Relaxed structures: Mg2SnSiO6

In Mg2SnSiO6, one Sn atom in 4 was replaced by Ti or Ga. All runs used one cell of 40 atoms, in which the atoms and the lattice relaxed.

Ti substituting for Sn in Mg2SnSiO6 (R3), 1 in 4, relaxed in r2SCAN:
{"group": "R3", "cell": {"a": 10.001, "c": 13.617}, "sites": [["Mg", "3a", 0, 0, 0.3609], ["Mg", "3a", 0, 0, 0.6455], ["Mg", "9b", 0.0018, 0.5026, 0.3613], ["Mg", "9b", 0.0036, 0.501, 0.6432], ["O", "9b", 0.0065, 0.3168, 0.4212], ["O", "9b", 0.0075, 0.8138, 0.4207], ["O", "9b", 0.0187, 0.8581, 0.0878], ["O", "9b", 0.0292, 0.6885, 0.5757], ["O", "9b", 0.0303, 0.1923, 0.5764], ["O", "9b", 0.1455, 0.0071, 0.2429], ["O", "9b", 0.1684, 0.1436, 0.7542], ["O", "9b", 0.1708, 0.4821, 0.5729], ["Si", "3a", 0, 0, 0.1542], ["Si", "9b", 0.1686, 0.8304, 0.4867], ["Sn", "9b", 0.1669, 0.8329, 0.1863], ["Ti", "3a", 0, 0, 0.8518]]}

Ti substituting for Sn in Mg2SnSiO6 (R3), 1 in 4, relaxed in PBE:
{"group": "R3", "cell": {"a": 10.111, "c": 13.785}, "sites": [["Mg", "3a", 0, 0, 0.3614], ["Mg", "3a", 0, 0, 0.6448], ["Mg", "9b", 0.0023, 0.5031, 0.3621], ["Mg", "9b", 0.0041, 0.501, 0.6422], ["O", "9b", 0.0069, 0.3172, 0.4212], ["O", "9b", 0.0079, 0.8139, 0.4208], ["O", "9b", 0.0185, 0.8582, 0.0878], ["O", "9b", 0.0296, 0.6889, 0.5759], ["O", "9b", 0.0306, 0.193, 0.5766], ["O", "9b", 0.1451, 0.0069, 0.243], ["O", "9b", 0.1681, 0.1432, 0.7544], ["O", "9b", 0.1719, 0.483, 0.5726], ["Si", "3a", 0, 0, 0.1543], ["Si", "9b", 0.1688, 0.8303, 0.4867], ["Sn", "9b", 0.1669, 0.8328, 0.186], ["Ti", "3a", 0, 0, 0.8515]]}

Ga substituting for Sn in Mg2SnSiO6 (R3), 1 in 4, spin-polarized, relaxed in r2SCAN:
{"group": "R3", "cell": {"a": 10.004, "c": 13.608}, "sites": [["Ga", "3a", 0, 0, 0.8513], ["Mg", "3a", 0, 0, 0.361], ["Mg", "3a", 0, 0, 0.6486], ["Mg", "9b", 0.0054, 0.5009, 0.6418], ["Mg", "9b", 0.1663, 0.8318, 0.6943], ["O", "9b", 0.0064, 0.3158, 0.4207], ["O", "9b", 0.0083, 0.8145, 0.4214], ["O", "9b", 0.0194, 0.8588, 0.0878], ["O", "9b", 0.0284, 0.6881, 0.5762], ["O", "9b", 0.0299, 0.1916, 0.577], ["O", "9b", 0.1453, 0.0069, 0.2428], ["O", "9b", 0.1686, 0.4789, 0.5723], ["O", "9b", 0.1709, 0.148, 0.7534], ["Si", "3a", 0, 0, 0.1544], ["Si", "9b", 0.1699, 0.34, 0.4879], ["Sn", "9b", 0.1672, 0.8327, 0.1861]]}

Ga substituting for Sn in Mg2SnSiO6 (R3), 1 in 4, spin-polarized, relaxed in PBE:
{"group": "R3", "cell": {"a": 10.118, "c": 13.779}, "sites": [["Ga", "3a", 0, 0, 0.8509], ["Mg", "3a", 0, 0, 0.3616], ["Mg", "3a", 0, 0, 0.6484], ["Mg", "9b", 0.0057, 0.5007, 0.6407], ["Mg", "9b", 0.1655, 0.8317, 0.695], ["O", "9b", 0.0068, 0.3162, 0.4208], ["O", "9b", 0.0087, 0.8149, 0.4215], ["O", "9b", 0.0192, 0.859, 0.0878], ["O", "9b", 0.0286, 0.6882, 0.5762], ["O", "9b", 0.0303, 0.1919, 0.577], ["O", "9b", 0.1449, 0.0067, 0.2428], ["O", "9b", 0.1688, 0.4784, 0.5725], ["O", "9b", 0.1712, 0.1481, 0.7535], ["Si", "3a", 0, 0, 0.1544], ["Si", "9b", 0.1701, 0.8296, 0.4877], ["Sn", "9b", 0.1674, 0.3348, 0.1859]]}
